Triclinic C20H13Br2As from first principles

C20H13Br2As was built from C20H13Br2P (P-1) by replacing P by As.

Method
We optimised the atoms and lattice with plane-wave HSE06+D3 in VASP, keeping the symmetry. For comparison we relaxed it with r2SCAN+D3(BJ) (our DFT code).

Computing times, on virtual CPUs of a shared AMD EPYC server
Method | k-points | One run
HSE06+D3 (VASP) | 2×2×2 | not given
r2SCAN+D3(BJ) (our DFT code) | 3×2×2 | 84 s on 2 CPUs
r2SCAN+D4 (VASP) | 3×2×2 | not given
TASK (VASP) | 3×2×2 | not given
CAM-B3LYP (our DFT code) | 2×1×1 | 57 s on 2 CPUs
One run is the wall time to compute the 72-atom cell from scratch, at fixed geometry with those k-points, plus any analysis of its bands, orbitals and charges, which differs between methods. Semilocal runs correct the energies, forces and stresses of HSE06+D3 (VASP) for a coarse k-mesh, and a single run's time leaves them out.

The formation energy's elemental references include the Br2 molecule and diamond-cubic C. HSE06+D3 (VASP): In tests on layered crystals, this functional mostly had a layer's own lattice within 1%, but put the layers 2 to 3% too far apart. The HSE06+D3 k-mesh is coarse, which can put its gap about 0.05 eV off.

Structure
The crystal is triclinic (P-1). Its primitive cell in POSCAR format:
C20H13Br2As
1.0
9.5257 0.0208 0.0845
-3.4689 9.4825 0.0602
-3.3821 -3.3288 9.5633
H C As Br
26 40 2 4
Direct
0.7695 0.6861 0.5905
0.2305 0.3139 0.4095
0.7709 0.9228 0.9287
0.2291 0.0772 0.0713
0.9473 0.3924 0.8197
0.0527 0.6076 0.1803
0.722 0.1656 0.6391
0.278 0.8344 0.3609
0.9947 0.1497 0.1088
0.0053 0.8503 0.8912
0.0861 0.3846 0.0546
0.9139 0.6154 0.9454
0.5232 0.0823 0.9079
0.4768 0.9177 0.0921
0.9561 0.9421 0.5925
0.0439 0.0579 0.4075
0.7743 0.463 0.6489
0.2257 0.537 0.3511
0.4082 0.4411 0.8088
0.5918 0.5589 0.1912
0.1082 0.1816 0.7812
0.8918 0.8184 0.2188
0.3939 0.2518 0.9405
0.6061 0.7482 0.0595
0.5933 0.3394 0.7577
0.4067 0.6606 0.2423
0.4884 0.6244 0.7329
0.5117 0.3756 0.2671
0.6928 0.6356 0.641
0.3072 0.3644 0.359
0.5912 0.694 0.6719
0.4088 0.306 0.3281
0.3985 0.8194 0.7162
0.6015 0.1806 0.2838
0.8095 0.0254 0.9043
0.1905 0.9746 0.0957
0.1543 0.8785 0.6451
0.8457 0.1215 0.3549
0.9085 0.2898 0.844
0.0915 0.7102 0.156
0.3877 0.6995 0.7564
0.6123 0.3005 0.2436
0.7819 0.1618 0.742
0.2181 0.8382 0.258
0.9358 0.1532 0.0057
0.0642 0.8468 0.9943
0.9859 0.2855 0.9754
0.0141 0.7145 0.0246
0.3988 0.0518 0.8387
0.6012 0.9482 0.1613
0.0803 0.9732 0.6623
0.9197 0.0268 0.3377
0.7325 0.0293 0.7718
0.2675 0.9707 0.2282
0.6945 0.5085 0.6734
0.3055 0.4915 0.3266
0.4891 0.4964 0.7636
0.5109 0.5036 0.2364
0.1666 0.1081 0.7682
0.8334 0.8919 0.2318
0.3259 0.1471 0.8567
0.6741 0.8529 0.1433
0.3146 0.9148 0.733
0.6854 0.0852 0.267
0.5929 0.4393 0.734
0.4071 0.5607 0.266
0.5497 0.8567 0.6229
0.4503 0.1433 0.3771
0.2484 0.626 0.8456
0.7516 0.374 0.1544
0.0313 0.6964 0.498
0.9687 0.3036 0.502

Properties
Property | Method and value
Band gap (eV) | HSE06+D3 gives 3.97, r2SCAN+D3(BJ) gives 3.17
Formation energy (eV/atom) | r2SCAN+D3(BJ) gives 0.006
Volume per atom (Å³) | HSE06+D3 gives 12.08, r2SCAN+D3(BJ) gives 11.59
Harmonic-mean electron mass (m_e) | HSE06+D3 gives 2.493, r2SCAN+D3(BJ) gives 2.804

In HSE06+D3 the gap is nearly direct; the valence edge is mainly C p; the conduction edge is mainly C p. CAM-B3LYP typically makes a semiconductor's gap 2.5 eV too wide. The hybrid CAM-B3LYP in our DFT code disagrees on the band gap, giving 6.74 eV. The machine-learned potential PET-OMat-S+D3(BJ) has no result, as it relaxes the crystal to another structure.

Stability
At 0 K, rVV10 in our DFT code finds no imaginary vibration at the zone centre.